Crystal record: Pb2GeSiO8 (P3m1)

This crystal was derived from Sn2GeSiO8 (P3m1; itself made from SiO2 by substitution) by replacing Sn by Pb.

VASP relaxed the cell in PBEsol, with PBE PAW potentials (O, Si, Ge_d, Pb_d), a 520 eV cutoff, Gaussian smearing of 0.02 eV.

Computing times, on virtual CPUs of a shared server
Method | k-points | One run
PBEsol (VASP) | 5×5×3 | 4.4 min on 1 CPU
r2SCAN (VASP) | 5×5×3 | 7 min on 1 CPU
One run is the wall time to compute the 12-atom cell from scratch, at fixed geometry with those k-points, plus any analysis of its bands, orbitals and charges, which differs between methods.

A machine-learned potential finds that this structure, once disturbed, distorts and gains at least 283 meV per atom.

The crystal is trigonal (P3m1). Its primitive cell in POSCAR format:
Pb2GeSiO8
1.0
5.6645 0 0
-2.8322 4.9056 0
0 0 10.6116
O Si Ge Pb
8 1 1 2
Direct
0.3455 0.1728 0.0039
0.8361 0.6722 0.4947
0.8361 0.1639 0.4947
0.8272 0.1728 0.0039
0 0 0.7953
0.6667 0.3333 0.2025
0.3278 0.1639 0.4947
0.8272 0.6545 0.0039
0.6667 0.3333 0.0503
0 0 0.9581
0.6667 0.3333 0.392
0 0 0.6059

Si has 4 O at 1.61 to 1.65 Å; Ge has 4 O at 1.73 to 1.76 Å; Pb has 4 O at 1.99 to 2.01 Å.

Method | Formation energy (eV/atom) | Volume per atom (Å³)
PBEsol | −1.147 | 24.57

It has no band gap in PBEsol. The machine-learned potential MACE-MPA-0 has no result, as it relaxes the crystal to another structure.